Relaxed structures: SrLaCo

Superlattices of SrLaCo and SrLaRh were built with (001) interfaces. Each has n planes of Co and then n of Rh, and n was varied. Indices refer to the conventional cell of the ordered crystal (Cmcm). Each stands free: its atoms and lattice relaxed, so the two kinds of layer share one in-plane lattice. The two pure crystals are given unstrained, in the same structure.

SrLaCo (Cmcm), relaxed in BEEF-vdW (VASP):
{"group": "Cmcm", "cell": {"a": 4.014, "b": 24.302, "c": 4.035}, "sites": [["Co", "4c", 0, 0.0264, 0.75], ["La", "4c", 0, 0.4352, 0.75], ["Sr", "4c", 0, 0.1844, 0.75]]}

SrLaCo (Cmcm), relaxed in r2SCAN+rVV10 (our DFT code):
{"group": "Cmcm", "cell": {"a": 3.998, "b": 24.758, "c": 3.958}, "sites": [["Co", "4c", 0, 0.0223, 0.25], ["La", "4c", 0, 0.4362, 0.25], ["Sr", "4c", 0, 0.1852, 0.25]]}

SrLaCo (Cmcm), relaxed in HSE06 (our DFT code):
{"group": "Cmcm", "cell": {"a": 3.99, "b": 25.356, "c": 3.937}, "sites": [["Co", "4c", 0, 0.0225, 0.25], ["La", "4c", 0, 0.4367, 0.25], ["Sr", "4c", 0, 0.1849, 0.25]]}

Sr2La2CoRh (Amm2), 1 + 1 superlattice, relaxed in PBEsol (our DFT code):
{"group": "Amm2", "cell": {"a": 4.037, "b": 3.893, "c": 23.233}, "sites": [["Co", "2a", 0, 0, 0.0415], ["La", "2a", 0, 0, 0.4381], ["La", "2b", 0.5, 0, 0.564], ["Rh", "2b", 0.5, 0, 0.9583], ["Sr", "2a", 0, 0, 0.1813], ["Sr", "2b", 0.5, 0, 0.8168]]}

Sr2La2CoRh (Amm2), 1 + 1 superlattice, relaxed in BEEF-vdW (VASP):
{"group": "Amm2", "cell": {"a": 4.179, "b": 3.988, "c": 23.551}, "sites": [["Co", "2a", 0, 0, 0.0422], ["La", "2a", 0, 0, 0.438], ["La", "2b", 0.5, 0, 0.5644], ["Rh", "2b", 0.5, 0, 0.9574], ["Sr", "2a", 0, 0, 0.1816], ["Sr", "2b", 0.5, 0, 0.8164]]}

Sr2La2CoRh (Amm2), 1 + 1 superlattice, relaxed in r2SCAN+rVV10 (our DFT code):
{"group": "Amm2", "cell": {"a": 4.068, "b": 3.922, "c": 23.669}, "sites": [["Co", "2a", 0, 0, 0.0411], ["La", "2a", 0, 0, 0.4386], ["La", "2b", 0.5, 0, 0.5634], ["Rh", "2b", 0.5, 0, 0.9587], ["Sr", "2a", 0, 0, 0.1815], ["Sr", "2b", 0.5, 0, 0.8168]]}

Sr2La2CoRh (Amm2), 1 + 1 superlattice, relaxed in HSE06 (our DFT code):
{"group": "Amm2", "cell": {"a": 4.131, "b": 3.913, "c": 23.844}, "sites": [["Co", "2b", 0.5, 0, 0.9577], ["La", "2a", 0, 0, 0.4377], ["La", "2b", 0.5, 0, 0.5602], ["Rh", "2a", 0, 0, 0.0422], ["Sr", "2a", 0, 0, 0.1824], ["Sr", "2b", 0.5, 0, 0.8198]]}

Sr2La2CoRh (C2/m), 2 + 2 superlattice, relaxed in PBEsol (our DFT code):
{"group": "C2/m", "cell": {"a": 23.284, "b": 3.887, "c": 8.047, "beta": 90.19}, "sites": [["Co", "4i", 0.0372, 0, 0.1158], ["La", "4i", 0.0606, 0.5, 0.3649], ["La", "4i", 0.0647, 0.5, 0.8846], ["Rh", "4i", 0.0455, 0, 0.6273], ["Sr", "4i", 0.1817, 0, 0.6232], ["Sr", "4i", 0.183, 0, 0.1259]]}

Sr2La2CoRh (C2/m), 2 + 2 superlattice, relaxed in BEEF-vdW (VASP):
{"group": "C2/m", "cell": {"a": 23.577, "b": 3.981, "c": 8.353, "beta": 90.25}, "sites": [["Co", "4i", 0.0369, 0, 0.1147], ["La", "4i", 0.0604, 0.5, 0.3648], ["La", "4i", 0.0655, 0.5, 0.8842], ["Rh", "4i", 0.0464, 0, 0.6272], ["Sr", "4i", 0.1823, 0, 0.6227], ["Sr", "4i", 0.1833, 0, 0.1265]]}

Sr2La2CoRh (C2/m), 2 + 2 superlattice, relaxed in r2SCAN+rVV10 (our DFT code):
{"group": "C2/m", "cell": {"a": 23.899, "b": 3.957, "c": 8.061, "beta": 90.44}, "sites": [["Co", "4i", 0.0301, 0, 0.1134], ["La", "4i", 0.06, 0.5, 0.3657], ["La", "4i", 0.0663, 0.5, 0.881], ["Rh", "4i", 0.0457, 0, 0.6263], ["Sr", "4i", 0.1821, 0, 0.621], ["Sr", "4i", 0.1843, 0, 0.1266]]}

Sr2La2CoRh (C2/m), 2 + 2 superlattice, relaxed in HSE06 (our DFT code):
{"group": "C2/m", "cell": {"a": 24.377, "b": 3.977, "c": 8.226, "beta": 90.57}, "sites": [["Co", "4i", 0.0206, 0, 0.1189], ["La", "4i", 0.0577, 0.5, 0.3655], ["La", "4i", 0.0663, 0.5, 0.8753], ["Rh", "4i", 0.0487, 0, 0.6204], ["Sr", "4i", 0.181, 0, 0.6198], ["Sr", "4i", 0.1855, 0, 0.1268]]}

SrLaRh (Cmcm), relaxed in PBEsol (our DFT code):
{"group": "Cmcm", "cell": {"a": 3.921, "b": 23.238, "c": 4.132}, "sites": [["La", "4c", 0, 0.4367, 0.75], ["Rh", "4c", 0, 0.0457, 0.75], ["Sr", "4c", 0, 0.1829, 0.75]]}

SrLaRh (Cmcm), relaxed in BEEF-vdW (VASP):
{"group": "Cmcm", "cell": {"a": 4.006, "b": 23.633, "c": 4.27}, "sites": [["La", "4c", 0, 0.4367, 0.75], ["Rh", "4c", 0, 0.0466, 0.75], ["Sr", "4c", 0, 0.1832, 0.75]]}

SrLaRh (Cmcm), relaxed in r2SCAN+rVV10 (our DFT code):
{"group": "Cmcm", "cell": {"a": 3.944, "b": 23.639, "c": 4.165}, "sites": [["La", "4c", 0, 0.4371, 0.75], ["Rh", "4c", 0, 0.0458, 0.75], ["Sr", "4c", 0, 0.1829, 0.75]]}

SrLaRh (Cmcm), relaxed in HSE06 (our DFT code):
{"group": "Cmcm", "cell": {"a": 3.954, "b": 23.836, "c": 4.201}, "sites": [["La", "4c", 0, 0.4377, 0.75], ["Rh", "4c", 0, 0.0457, 0.75], ["Sr", "4c", 0, 0.1821, 0.75]]}
